Relaxed structures: NbW2Mo2

The amount of Pb in NbW2Mo2 was varied, by putting it in place of one Mo atom (next to 4 Nb and 4 W) in cells of 25 and 10 atoms. In each cell the atoms and the lattice relaxed.

Pb substituting for Mo (next to 4 Nb and 4 W) in NbW2Mo2 (I4mm), 10% Pb, relaxed in PBE (VASP):
{"group": "I4", "cell": {"a": 7.181, "c": 16.134}, "sites": [["Mo", "2a", 0, 0, 0.6006], ["Mo", "8c", 0.0992, 0.7007, 0.0998], ["Mo", "8c", 0.1039, 0.7015, 0.2976], ["Nb", "2a", 0, 0, 0.3999], ["Nb", "8c", 0.103, 0.6926, 0.902], ["Pb", "2a", 0, 0, 0.7969], ["W", "2a", 0, 0, 0.0053], ["W", "2a", 0, 0, 0.2009], ["W", "8c", 0.1002, 0.7007, 0.5031], ["W", "8c", 0.1056, 0.6886, 0.6966]]}

Pb substituting for Mo (next to 4 Nb and 4 W) in NbW2Mo2 (I4mm), 25% Pb, relaxed in PBE (VASP):
10
Lattice="3.2065 -3.2065 0 3.22 3.22 0 -1.6033 1.6033 8.3023" pbc="T T T"
Mo 3.213 0.007 0.021
W 1.603 -1.603 1.572
W 1.61 1.61 1.593
Nb 0 0 3.17
Nb 3.213 0.007 3.206
Pb 1.603 -1.603 5.009
Mo 1.61 1.61 5.022
W 0 0 6.821
W 3.213 0.007 6.798
Mo 1.603 -1.603 8.297
